Relaxed structures: Cd3ZnS3Te

In Cd3ZnS3Te, a fraction x of the Zn atoms was replaced by Hg. Every composition used one cell of 16 atoms with 2 of these sites, and the atoms and the lattice relaxed.

Cd3ZnS3Te (P1), relaxed in HSE06 (VASP):
16
Lattice="7.8169 2.0924 0.0628 4.4151 -2.0926 6.4734 -0.0006 -8.3673 0.0014" pbc="T T T"
Cd 3.71 -6.276 0.765
Cd 3.71 -2.092 0.764
Cd 7.279 -4.182 1.114
Cd 7.28 0.001 1.113
S 5.958 -6.274 1.927
S 5.959 -2.091 1.926
S 1.712 -6.277 2.299
S 1.713 -2.093 2.298
Cd 9.857 -6.276 3.767
Cd 9.857 -2.093 3.766
Zn 5.391 -6.275 4.252
Zn 5.391 -2.091 4.252
S 4.297 -8.367 4.918
S 4.297 -4.183 4.918
Te 7.711 -6.277 5.504
Te 7.712 -2.093 5.503

Cd3ZnS3Te (P1), relaxed in PBEsol (VASP):
16
Lattice="7.7391 2.0676 0.0714 4.3788 -2.0674 6.4075 0 -8.2704 -0.0003" pbc="T T T"
Cd 3.685 -6.202 0.768
Cd 3.685 -2.067 0.768
Cd 7.208 -4.135 1.1
Cd 7.208 0 1.1
S 5.907 -6.203 1.92
S 5.907 -2.067 1.92
S 1.691 -6.204 2.271
S 1.691 -2.068 2.272
Cd 9.768 -6.204 3.736
Cd 9.767 -2.069 3.736
Zn 5.336 -6.203 4.213
Zn 5.336 -2.067 4.213
S 4.265 -8.27 4.862
S 4.265 -4.135 4.863
Te 7.632 -6.202 5.449
Te 7.632 -2.067 5.449

Cd3ZnS3Te (P1), relaxed in r2SCAN (VASP):
16
Lattice="7.803 2.0858 0.0728 4.4155 -2.0856 6.4625 -0.0002 -8.3423 0.0002" pbc="T T T"
Cd 3.708 -6.257 0.778
Cd 3.708 -2.086 0.778
Cd 7.269 -4.171 1.108
Cd 7.269 0 1.108
S 5.952 -6.257 1.936
S 5.952 -2.085 1.936
S 1.702 -6.257 2.296
S 1.702 -2.086 2.296
Cd 9.846 -6.256 3.773
Cd 9.846 -2.085 3.773
Zn 5.391 -6.256 4.244
Zn 5.391 -2.085 4.244
S 4.305 -8.342 4.898
S 4.305 -4.171 4.897
Te 7.694 -6.257 5.502
Te 7.694 -2.086 5.501

Cd6ZnHgS6Te2 (P1), relaxed in PBEsol (VASP):
16
Lattice="7.7876 2.0936 0.0495 4.3902 -2.1032 6.4596 0.0054 -8.3944 0.0023" pbc="T T T"
Cd 3.683 -6.362 0.758
Cd 3.75 -2.045 0.81
Cd 7.236 -4.21 1.089
Cd 7.246 0.006 1.076
S 5.967 -6.31 1.797
S 5.986 -2.092 1.948
S 1.697 -6.298 2.289
S 1.697 -2.104 2.255
Cd 9.816 -6.32 3.685
Cd 9.762 -2.091 3.711
Zn 5.336 -2.104 4.246
Hg 5.408 -6.283 4.32
S 4.217 -8.52 4.928
S 4.18 -4.072 4.917
Te 7.65 -2.134 5.471
Te 7.842 -6.288 5.589

Cd6ZnHgS6Te2 (P1), relaxed in r2SCAN (VASP):
16
Lattice="7.8536 2.113 0.0504 4.4281 -2.1239 6.5143 0.006 -8.4744 0.0028" pbc="T T T"
Cd 3.717 -6.423 0.765
Cd 3.777 -2.067 0.812
Cd 7.3 -4.251 1.101
Cd 7.305 0.001 1.089
S 6.02 -6.371 1.81
S 6.029 -2.115 1.968
S 1.716 -6.358 2.31
S 1.711 -2.126 2.274
Cd 9.902 -6.382 3.712
Cd 9.843 -2.111 3.743
Zn 5.381 -2.122 4.287
Hg 5.462 -6.337 4.361
S 4.255 -8.606 4.967
S 4.215 -4.104 4.957
Te 7.713 -2.154 5.52
Te 7.913 -6.352 5.635

Cd3HgS3Te (P1), relaxed in HSE06 (VASP):
16
Lattice="7.934 2.1464 0.0116 4.4381 -2.1466 6.569 -0.001 -8.582 0.0021" pbc="T T T"
Cd 3.785 -6.438 0.783
Cd 3.786 -2.147 0.782
Cd 7.354 -4.29 1.077
Cd 7.355 0.001 1.076
S 6.099 -6.435 1.833
S 6.1 -2.144 1.832
S 1.73 -6.438 2.287
S 1.731 -2.147 2.286
Cd 9.918 -6.436 3.681
Cd 9.919 -2.145 3.68
Hg 5.459 -6.435 4.388
Hg 5.459 -2.144 4.387
S 4.16 -8.581 5.039
S 4.16 -4.29 5.038
Te 7.932 -6.439 5.628
Te 7.933 -2.148 5.627

Cd3HgS3Te (P1), relaxed in PBEsol (VASP):
16
Lattice="7.8607 2.1248 0.0109 4.3968 -2.1256 6.5014 0 -8.4995 0.0008" pbc="T T T"
Cd 3.772 -6.377 0.787
Cd 3.772 -2.127 0.786
Cd 7.287 -4.249 1.057
Cd 7.287 0.001 1.056
S 6.063 -6.374 1.824
S 6.063 -2.124 1.824
S 1.713 -6.375 2.249
S 1.713 -2.125 2.249
Cd 9.815 -6.375 3.626
Cd 9.815 -2.125 3.626
Hg 5.397 -6.374 4.353
Hg 5.397 -2.124 4.352
S 4.103 -8.499 4.982
S 4.103 -4.249 4.982
Te 7.864 -6.378 5.575
Te 7.864 -2.128 5.574

Cd3HgS3Te (P1), relaxed in r2SCAN (VASP):
16
Lattice="7.9306 2.1464 0.0076 4.4325 -2.1454 6.5521 -0.0002 -8.585 -0.001" pbc="T T T"
Cd 3.803 -6.437 0.79
Cd 3.803 -2.144 0.79
Cd 7.349 -4.293 1.061
Cd 7.349 0 1.062
S 6.116 -6.439 1.829
S 6.116 -2.146 1.829
S 1.727 -6.438 2.266
S 1.727 -2.145 2.266
Cd 9.897 -6.438 3.646
Cd 9.898 -2.146 3.646
Hg 5.448 -6.44 4.395
Hg 5.448 -2.148 4.396
S 4.135 -8.586 5.016
S 4.135 -4.293 5.016
Te 7.933 -6.436 5.617
Te 7.933 -2.143 5.617
